Relaxed structures: NbPt3

One point defect at a time was put into NbPt3: Nb vacancy; Pt vacancy (site 1 of 2); B interstitial. The perfect cell has 36 atoms. Its lattice was held, and the atoms relaxed.

A neutral Nb vacancy in NbPt3 (I4/mmm), 36-atom cell, relaxed in r2SCAN:
{"group": "I4/mmm", "cell": {"a": 11.817, "c": 8.061}, "sites": [["Nb", "8h", 0.1694, 0.1694, 0.5], ["Nb", "8i", 0, 0.3303, 0], ["Pt", "2b", 0, 0, 0.5], ["Pt", "4d", 0, 0.5, 0.25], ["Pt", "8h", 0.1636, 0.1636, 0], ["Pt", "8j", 0, 0.3346, 0.5], ["Pt", "16k", 0.1668, 0.3332, 0.25], ["Pt", "16n", 0, 0.166, 0.2541]]}

A neutral Nb vacancy in NbPt3 (I4/mmm), 36-atom cell, relaxed in PBEsol:
{"group": "I4/mmm", "cell": {"a": 11.752, "c": 8.017}, "sites": [["Nb", "8h", 0.1693, 0.1693, 0.5], ["Nb", "8i", 0, 0.3304, 0], ["Pt", "2b", 0, 0, 0.5], ["Pt", "4d", 0, 0.5, 0.25], ["Pt", "8h", 0.1635, 0.1635, 0], ["Pt", "8j", 0, 0.3342, 0.5], ["Pt", "16k", 0.1668, 0.3332, 0.25], ["Pt", "16n", 0, 0.1661, 0.2537]]}

A neutral Pt vacancy (site 1 of 2) in NbPt3 (I4/mmm), 36-atom cell, relaxed in r2SCAN:
{"group": "I4/mmm", "cell": {"a": 11.817, "c": 8.061}, "sites": [["Nb", "2a", 0, 0, 0], ["Nb", "8h", 0.1641, 0.1641, 0.5], ["Nb", "8i", 0, 0.3328, 0], ["Pt", "4d", 0, 0.5, 0.25], ["Pt", "8h", 0.1679, 0.1679, 0], ["Pt", "8j", 0, 0.3327, 0.5], ["Pt", "16k", 0.1666, 0.3334, 0.25], ["Pt", "16n", 0, 0.1633, 0.2546]]}

A neutral Pt vacancy (site 1 of 2) in NbPt3 (I4/mmm), 36-atom cell, relaxed in PBEsol:
{"group": "I4/mmm", "cell": {"a": 11.752, "c": 8.017}, "sites": [["Nb", "2a", 0, 0, 0], ["Nb", "8h", 0.164, 0.164, 0.5], ["Nb", "8i", 0, 0.3327, 0], ["Pt", "4d", 0, 0.5, 0.25], ["Pt", "8h", 0.1682, 0.1682, 0], ["Pt", "8j", 0, 0.3326, 0.5], ["Pt", "16k", 0.1666, 0.3334, 0.25], ["Pt", "16n", 0, 0.1635, 0.2538]]}

A neutral B interstitial in NbPt3 (I4/mmm), 36-atom cell, relaxed in r2SCAN:
{"group": "I4mm", "cell": {"a": 11.817, "c": 8.061}, "sites": [["B", "2a", 0, 0, 0.2647], ["Nb", "2a", 0, 0, 0.976], ["Nb", "8c", 0.1702, 0.1702, 0.5034], ["Nb", "8d", 0, 0.3351, 0.9976], ["Pt", "2a", 0, 0, 0.5145], ["Pt", "4b", 0, 0.5, 0.2484], ["Pt", "8c", 0.1664, 0.1664, 0.9983], ["Pt", "8d", 0, 0.1693, 0.7495], ["Pt", "8d", 0, 0.1746, 0.2516], ["Pt", "8d", 0, 0.334, 0.4988], ["Pt", "16e", 0.1661, 0.3327, 0.7501]]}

A neutral B interstitial in NbPt3 (I4/mmm), 36-atom cell, relaxed in PBEsol:
{"group": "I4mm", "cell": {"a": 11.752, "c": 8.017}, "sites": [["B", "2a", 0, 0, 0.2655], ["Nb", "2a", 0, 0, 0.9778], ["Nb", "8c", 0.1698, 0.1698, 0.503], ["Nb", "8d", 0, 0.3351, 0.9975], ["Pt", "2a", 0, 0, 0.516], ["Pt", "4b", 0, 0.5, 0.2485], ["Pt", "8c", 0.1665, 0.1665, 0.9982], ["Pt", "8d", 0, 0.1693, 0.7497], ["Pt", "8d", 0, 0.175, 0.2509], ["Pt", "8d", 0, 0.3339, 0.499], ["Pt", "16e", 0.1661, 0.3326, 0.7501]]}
